Relaxed structures: MnCoSi

A uniaxial stress strained MnCoSi along [010]. Positive strain is tensile. The atoms and the rest of the lattice relaxed, so that the only stress is the imposed one.

MnCoSi (Pnma), spin-polarized, relaxed in r2SCAN (VASP):
{"group": "Pnma", "cell": {"a": 5.765, "b": 3.705, "c": 6.748}, "sites": [["Co", "4c", 0.1617, 0.25, 0.4418], ["Mn", "4c", 0.0165, 0.25, 0.813], ["Si", "4c", 0.2242, 0.75, 0.6216]]}

MnCoSi (Pnma), -2% uniaxial strain along [010], spin-polarized, relaxed in r2SCAN (VASP):
{"group": "Pnma", "cell": {"a": 5.79, "b": 3.631, "c": 6.796}, "sites": [["Co", "4c", 0.1601, 0.25, 0.4401], ["Mn", "4c", 0.0197, 0.25, 0.8154], ["Si", "4c", 0.2246, 0.75, 0.623]]}

MnCoSi (Pnma), -2% uniaxial strain along [010], spin-polarized, relaxed in PBEsol (VASP):
{"group": "Pnma", "cell": {"a": 5.66, "b": 3.532, "c": 6.818}, "sites": [["Co", "4c", 0.1543, 0.25, 0.4403], ["Mn", "4c", 0.0317, 0.25, 0.818], ["Si", "4c", 0.2372, 0.75, 0.6259]]}

MnCoSi (Pnma), -1% uniaxial strain along [010], spin-polarized, relaxed in r2SCAN (VASP):
{"group": "Pnma", "cell": {"a": 5.777, "b": 3.668, "c": 6.772}, "sites": [["Co", "4c", 0.161, 0.25, 0.4409], ["Mn", "4c", 0.0181, 0.25, 0.814], ["Si", "4c", 0.2244, 0.75, 0.6222]]}

MnCoSi (Pnma), -1% uniaxial strain along [010], spin-polarized, relaxed in PBEsol (VASP):
{"group": "Pnma", "cell": {"a": 5.634, "b": 3.568, "c": 6.801}, "sites": [["Co", "4c", 0.1553, 0.25, 0.4411], ["Mn", "4c", 0.0311, 0.25, 0.8168], ["Si", "4c", 0.2374, 0.75, 0.6252]]}

MnCoSi (Pnma), +1% uniaxial strain along [010], spin-polarized, relaxed in r2SCAN (VASP):
{"group": "Pnma", "cell": {"a": 5.751, "b": 3.742, "c": 6.726}, "sites": [["Co", "4c", 0.1624, 0.25, 0.4424], ["Mn", "4c", 0.015, 0.25, 0.8116], ["Si", "4c", 0.2243, 0.75, 0.6206]]}

MnCoSi (Pnma), +1% uniaxial strain along [010], spin-polarized, relaxed in PBEsol (VASP):
{"group": "Pnma", "cell": {"a": 5.584, "b": 3.64, "c": 6.767}, "sites": [["Co", "4c", 0.1574, 0.25, 0.4426], ["Mn", "4c", 0.0298, 0.25, 0.8148], ["Si", "4c", 0.2379, 0.75, 0.6241]]}

MnCoSi (Pnma), +2% uniaxial strain along [010], spin-polarized, relaxed in r2SCAN (VASP):
{"group": "Pnma", "cell": {"a": 5.735, "b": 3.779, "c": 6.704}, "sites": [["Co", "4c", 0.1631, 0.25, 0.4426], ["Mn", "4c", 0.0133, 0.25, 0.8094], ["Si", "4c", 0.2248, 0.75, 0.619]]}

MnCoSi (Pnma), +2% uniaxial strain along [010], spin-polarized, relaxed in PBEsol (VASP):
{"group": "Pnma", "cell": {"a": 5.562, "b": 3.676, "c": 6.751}, "sites": [["Co", "4c", 0.1584, 0.25, 0.4432], ["Mn", "4c", 0.0291, 0.25, 0.8137], ["Si", "4c", 0.2382, 0.75, 0.6234]]}

MnCoSi (Pnma), +2% uniaxial strain along [010], other dimensions held, spin-polarized, relaxed in r2SCAN (VASP):
{"group": "Pnma", "cell": {"a": 5.766, "b": 3.779, "c": 6.748}, "sites": [["Co", "4c", 0.1629, 0.25, 0.4427], ["Mn", "4c", 0.0138, 0.25, 0.8104], ["Si", "4c", 0.2238, 0.75, 0.6199]]}

MnCoSi (Pnma), +2% uniaxial strain along [010], other dimensions held, spin-polarized, relaxed in PBEsol (VASP):
{"group": "Pnma", "cell": {"a": 5.608, "b": 3.676, "c": 6.784}, "sites": [["Co", "4c", 0.1581, 0.25, 0.4429], ["Mn", "4c", 0.0287, 0.25, 0.8147], ["Si", "4c", 0.2367, 0.75, 0.6238]]}
